Relaxed structures: Mg3LaAl8

The amount of Ge in Mg3LaAl8 was varied, by putting it in place of one Al atom (site 1 of 4) in cells of 36 and 12 atoms. In each cell the atoms and the lattice relaxed.

Mg3LaAl8 (P3m1), relaxed in SG4 (VASP) (doubtful: the k-mesh, or the interpolation on it, may be too coarse):
{"group": "P3m1", "cell": {"a": 5.55, "c": 8.723}, "sites": [["Al", "1b", "1/3", "2/3", 0.0644], ["Al", "1b", "1/3", "2/3", 0.558], ["Al", "3d", 0.1618, 0.3236, 0.3185], ["Al", "3d", 0.5042, 0.0085, 0.8096], ["La", "1a", 0, 0, 0.0009], ["Mg", "1a", 0, 0, 0.6219], ["Mg", "1c", "2/3", "1/3", 0.1394], ["Mg", "1c", "2/3", "1/3", 0.5011]]}

Mg3LaAl8 (P3m1), relaxed in LDA (Quantum ESPRESSO) (doubtful: the k-mesh, or the interpolation on it, may be too coarse):
{"group": "P3m1", "cell": {"a": 5.505, "c": 8.645}, "sites": [["Al", "1b", "1/3", "2/3", 0.0645], ["Al", "1b", "1/3", "2/3", 0.5578], ["Al", "3d", 0.1616, 0.3232, 0.319], ["Al", "3d", 0.5044, 0.0087, 0.8088], ["La", "1a", 0, 0, 0.0009], ["Mg", "1a", 0, 0, 0.6218], ["Mg", "1c", "2/3", "1/3", 0.1407], ["Mg", "1c", "2/3", "1/3", 0.501]]}

Mg3LaAl8 (P3m1), relaxed in HISS (our DFT code) (doubtful: the k-mesh, or the interpolation on it, may be too coarse):
{"group": "P3m1", "cell": {"a": 5.584, "c": 8.742}, "sites": [["Al", "1b", "1/3", "2/3", 0.0646], ["Al", "1b", "1/3", "2/3", 0.556], ["Al", "3d", 0.1615, 0.323, 0.3188], ["Al", "3d", 0.5044, 0.0087, 0.8096], ["La", "1a", 0, 0, 0.0009], ["Mg", "1a", 0, 0, 0.6215], ["Mg", "1c", "2/3", "1/3", 0.141], ["Mg", "1c", "2/3", "1/3", 0.501]]}

Mg3LaAl8 (P3m1), relaxed in HSE06 (our DFT code) (doubtful: the k-mesh, or the interpolation on it, may be too coarse):
{"group": "P3m1", "cell": {"a": 5.593, "c": 8.748}, "sites": [["Al", "1b", "1/3", "2/3", 0.0646], ["Al", "1b", "1/3", "2/3", 0.5563], ["Al", "3d", 0.1615, 0.3229, 0.3187], ["Al", "3d", 0.5045, 0.009, 0.8097], ["La", "1a", 0, 0, 0.0008], ["Mg", "1a", 0, 0, 0.6212], ["Mg", "1c", "2/3", "1/3", 0.141], ["Mg", "1c", "2/3", "1/3", 0.5011]]}

Ge substituting for Al (site 1 of 4) in Mg3LaAl8 (P3m1), 4.17% Ge, relaxed in r2SCAN (our DFT code) (doubtful: differences from other cells or methods may come from unequal k-meshes, smearings or other settings):
{"group": "R3", "cell": {"a": 9.592, "c": 26.442}, "sites": [["Al", "3a", 0, 0, 0.3116], ["Al", "3a", 0, 0, 0.4807], ["Al", "3a", 0, 0, 0.6451], ["Al", "3a", 0, 0, 0.8139], ["Al", "3a", 0, 0, 0.9782], ["Al", "9b", 0, 0.8295, 0.2272], ["Al", "9b", 0.0002, 0.1707, 0.7312], ["Al", "9b", 0.0002, 0.1702, 0.0641], ["Al", "9b", 0.0011, 0.8291, 0.8929], ["Al", "9b", 0.1628, 0.6678, 0.2266], ["Al", "9b", 0.1631, 0.496, 0.0642], ["Ge", "3a", 0, 0, 0.1488], ["La", "9b", 0.0016, 0.6679, 0.6667], ["Mg", "9b", 0, 0.338, 0.1665], ["Mg", "9b", 0.0005, 0.6633, 0.126], ["Mg", "9b", 0.0007, 0.3339, 0.9517]]}

Ge substituting for Al (site 1 of 4) in Mg3LaAl8 (P3m1), 4.17% Ge, relaxed in PBEsol (our DFT code) (doubtful: differences from other cells or methods may come from unequal k-meshes, smearings or other settings):
{"group": "R3", "cell": {"a": 9.597, "c": 26.3}, "sites": [["Al", "3a", 0, 0, 0.1473], ["Al", "3a", 0, 0, 0.3117], ["Al", "3a", 0, 0, 0.4805], ["Al", "3a", 0, 0, 0.6449], ["Al", "3a", 0, 0, 0.9783], ["Al", "9b", 0.0001, 0.1706, 0.7303], ["Al", "9b", 0.001, 0.8289, 0.56], ["Al", "9b", 0.1624, 0.6667, 0.5609], ["Al", "9b", 0.1624, 0.6677, 0.8936], ["Al", "9b", 0.1626, 0.4958, 0.0638], ["Al", "9b", 0.1628, 0.4959, 0.7303], ["Ge", "3a", 0, 0, 0.8154], ["La", "9b", 0.0016, 0.6677, 0.3333], ["Mg", "9b", 0.0003, 0.6645, 0.7925], ["Mg", "9b", 0.0005, 0.3339, 0.6195], ["Mg", "9b", 0.004, 0.3334, 0.1665]]}

Ge substituting for Al (site 1 of 4) in Mg3LaAl8 (P3m1), 4.17% Ge, relaxed in SG4 (VASP) (doubtful: differences from other cells or methods may come from unequal k-meshes, smearings or other settings):
{"group": "R3", "cell": {"a": 9.586, "c": 26.288}, "sites": [["Al", "3a", 0, 0, 0.1473], ["Al", "3a", 0, 0, 0.3117], ["Al", "3a", 0, 0, 0.4804], ["Al", "3a", 0, 0, 0.6449], ["Al", "3a", 0, 0, 0.9783], ["Al", "9b", 0.0001, 0.1705, 0.7303], ["Al", "9b", 0.0009, 0.8289, 0.56], ["Al", "9b", 0.1625, 0.6676, 0.8936], ["Al", "9b", 0.1625, 0.6667, 0.5608], ["Al", "9b", 0.1626, 0.4959, 0.0638], ["Al", "9b", 0.1628, 0.496, 0.7303], ["Ge", "3a", 0, 0, 0.8152], ["La", "9b", 0.0017, 0.6678, 0.3333], ["Mg", "9b", 0.0001, 0.3328, 0.953], ["Mg", "9b", 0.0003, 0.6649, 0.7925], ["Mg", "9b", 0.0036, 0.3333, 0.1665]]}

Ge substituting for Al (site 1 of 4) in Mg3LaAl8 (P3m1), 4.17% Ge, relaxed in r2SCAN+SOC (our DFT code) (doubtful: differences from other cells or methods may come from unequal k-meshes, smearings or other settings):
{"group": "R3", "cell": {"a": 9.595, "c": 26.421}, "sites": [["Al", "3a", 0, 0, 0.0218], ["Al", "3a", 0, 0, 0.355], ["Al", "3a", 0, 0, 0.5194], ["Al", "3a", 0, 0, 0.6882], ["Al", "3a", 0, 0, 0.8526], ["Al", "9b", 0.0004, 0.1707, 0.9359], ["Al", "9b", 0.0011, 0.8295, 0.7734], ["Al", "9b", 0.1624, 0.6677, 0.107], ["Al", "9b", 0.1627, 0.4959, 0.2689], ["Al", "9b", 0.1627, 0.6667, 0.7728], ["Al", "9b", 0.1632, 0.4964, 0.9359], ["Ge", "3a", 0, 0, 0.1845], ["La", "9b", 0.0004, 0.6654, 0.9999], ["Mg", "9b", 0.0001, 0.3327, 0.0482], ["Mg", "9b", 0.0038, 0.6701, 0.5407], ["Mg", "9b", 0.0046, 0.3333, 0.5002]]}

Ge substituting for Al (site 1 of 4) in Mg3LaAl8 (P3m1), 4.17% Ge, relaxed in HISS (our DFT code) (doubtful: differences from other cells or methods may come from unequal k-meshes, smearings or other settings):
{"group": "R3", "cell": {"a": 9.654, "c": 26.291}, "sites": [["Al", "3a", 0, 0, 0.0218], ["Al", "3a", 0, 0, 0.3553], ["Al", "3a", 0, 0, 0.5191], ["Al", "3a", 0, 0, 0.6886], ["Al", "3a", 0, 0, 0.8522], ["Al", "9b", 0, 0.1711, 0.9363], ["Al", "9b", 0.0001, 0.8285, 0.1057], ["Al", "9b", 0.0002, 0.1712, 0.6028], ["Al", "9b", 0.0011, 0.8287, 0.7734], ["Al", "9b", 0.1618, 0.6678, 0.107], ["Al", "9b", 0.1629, 0.4961, 0.9363], ["Ge", "3a", 0, 0, 0.183], ["La", "9b", 0.0007, 0.6655, 0.0001], ["Mg", "9b", 0.0001, 0.3331, 0.0476], ["Mg", "9b", 0.0003, 0.3384, 0.1667], ["Mg", "9b", 0.003, 0.6694, 0.5408]]}

Ge substituting for Al (site 1 of 4) in Mg3LaAl8 (P3m1), 4.17% Ge, relaxed in HSE06 (our DFT code) (doubtful: differences from other cells or methods may come from unequal k-meshes, smearings or other settings):
{"group": "R3", "cell": {"a": 9.669, "c": 26.316}, "sites": [["Al", "3a", 0, 0, 0.1477], ["Al", "3a", 0, 0, 0.3115], ["Al", "3a", 0, 0, 0.4808], ["Al", "3a", 0, 0, 0.6447], ["Al", "3a", 0, 0, 0.9783], ["Al", "9b", 0, 0.1711, 0.0637], ["Al", "9b", 0.0001, 0.1708, 0.7303], ["Al", "9b", 0.0011, 0.8284, 0.5597], ["Al", "9b", 0.1618, 0.6667, 0.561], ["Al", "9b", 0.1619, 0.6677, 0.8934], ["Al", "9b", 0.1623, 0.4954, 0.0638], ["Ge", "3a", 0, 0, 0.8166], ["La", "9b", 0.0019, 0.6679, 0.3333], ["Mg", "9b", 0.0003, 0.6643, 0.7926], ["Mg", "9b", 0.0005, 0.3337, 0.6191], ["Mg", "9b", 0.0048, 0.3336, 0.1665]]}

Ge substituting for Al (site 1 of 4) in Mg3LaAl8 (P3m1), 12.5% Ge, relaxed in r2SCAN (our DFT code) (doubtful: the k-mesh, or the interpolation on it, may be too coarse):
12
Lattice="5.5903 0 0 -2.7952 -4.8414 0 0 0 -8.6543" pbc="T T T"
La 0 0 -8.639
Al 1.442 -2.395 -6.981
Al 4.148 -2.395 -6.981
Al 2.795 -0.051 -6.981
Mg 0 0 -5.394
Ge 0 -3.228 -4.797
Mg 2.795 -1.614 -4.321
Al -1.455 -4.068 -2.781
Al 1.455 -4.068 -2.781
Al 0 -1.547 -2.781
Mg 2.795 -1.614 -1.25
Al 0 -3.228 -0.576

Ge substituting for Al (site 1 of 4) in Mg3LaAl8 (P3m1), 12.5% Ge, relaxed in PBEsol (our DFT code) (doubtful: the k-mesh, or the interpolation on it, may be too coarse):
12
Lattice="5.5931 0 0 -2.7965 -4.8437 0 0 0 -8.609" pbc="T T T"
La 0 0 -8.597
Al 1.444 -2.395 -6.959
Al 4.149 -2.395 -6.959
Al 2.797 -0.053 -6.959
Mg 0 0 -5.37
Ge 0 -3.229 -4.776
Mg 2.797 -1.615 -4.299
Al -1.457 -4.07 -2.756
Al 1.457 -4.07 -2.756
Al 0 -1.547 -2.756
Mg 2.797 -1.615 -1.219
Al 0 -3.229 -0.571

Ge substituting for Al (site 1 of 4) in Mg3LaAl8 (P3m1), 12.5% Ge, relaxed in SG4 (VASP) (doubtful: the k-mesh, or the interpolation on it, may be too coarse):
12
Lattice="5.5825 0 0 -2.7912 -4.8345 0 0 0 -8.6105" pbc="T T T"
La 0 0 -8.599
Al 1.441 -2.391 -6.959
Al 4.142 -2.391 -6.959
Al 2.791 -0.052 -6.959
Mg 0 0 -5.37
Ge 0 -3.223 -4.781
Mg 2.791 -1.612 -4.3
Al -1.452 -4.062 -2.758
Al 1.452 -4.062 -2.758
Al 0 -1.546 -2.758
Mg 2.791 -1.612 -1.217
Al 0 -3.223 -0.571

Ge substituting for Al (site 1 of 4) in Mg3LaAl8 (P3m1), 12.5% Ge, relaxed in LDA (Quantum ESPRESSO) (doubtful: the k-mesh, or the interpolation on it, may be too coarse):
12
Lattice="5.5432 0 0 -2.7716 -4.8006 0 0 0 -8.5289" pbc="T T T"
La 0 0 -8.515
Al 1.433 -2.373 -6.892
Al 4.111 -2.373 -6.892
Al 2.772 -0.054 -6.892
Mg 0 0 -5.32
Ge 0 -3.2 -4.731
Mg 2.772 -1.6 -4.258
Al -1.445 -4.035 -2.734
Al 1.445 -4.035 -2.734
Al 0 -1.532 -2.734
Mg 2.772 -1.6 -1.21
Al 0 -3.2 -0.566

Ge substituting for Al (site 1 of 4) in Mg3LaAl8 (P3m1), 12.5% Ge, relaxed in r2SCAN+SOC (our DFT code) (doubtful: the k-mesh, or the interpolation on it, may be too coarse):
12
Lattice="5.5927 0 0 -2.7964 -4.8435 0 0 0 -8.6452" pbc="T T T"
La 0 0 -8.63
Al 1.443 -2.396 -6.974
Al 4.149 -2.396 -6.974
Al 2.796 -0.052 -6.974
Mg 0 0 -5.389
Ge 0 -3.229 -4.792
Mg 2.796 -1.614 -4.316
Al -1.457 -4.07 -2.778
Al 1.457 -4.07 -2.778
Al 0 -1.547 -2.778
Mg 2.796 -1.614 -1.248
Al 0 -3.229 -0.575

Ge substituting for Al (site 1 of 4) in Mg3LaAl8 (P3m1), 12.5% Ge, relaxed in HISS (our DFT code) (doubtful: the k-mesh, or the interpolation on it, may be too coarse):
12
Lattice="5.6275 0 0 -2.8138 -4.8736 0 0 0 -8.6008" pbc="T T T"
La 0 0 -8.586
Al 1.455 -2.409 -6.947
Al 4.173 -2.409 -6.947
Al 2.814 -0.055 -6.947
Mg 0 0 -5.364
Ge 0 -3.249 -4.742
Mg 2.814 -1.625 -4.291
Al -1.474 -4.1 -2.763
Al 1.474 -4.1 -2.763
Al 0 -1.546 -2.763
Mg 2.814 -1.625 -1.236
Al 0 -3.249 -0.578

Ge substituting for Al (site 1 of 4) in Mg3LaAl8 (P3m1), 12.5% Ge, relaxed in HSE06 (our DFT code) (doubtful: the k-mesh, or the interpolation on it, may be too coarse):
12
Lattice="5.6384 0 0 -2.8192 -4.883 0 0 0 -8.6106" pbc="T T T"
La 0 0 -8.596
Al 1.459 -2.413 -6.958
Al 4.18 -2.413 -6.958
Al 2.819 -0.057 -6.958
Mg 0 0 -5.367
Ge 0 -3.255 -4.754
Mg 2.819 -1.628 -4.297
Al -1.477 -4.108 -2.762
Al 1.477 -4.108 -2.762
Al 0 -1.55 -2.762
Mg 2.819 -1.628 -1.236
Al 0 -3.255 -0.578
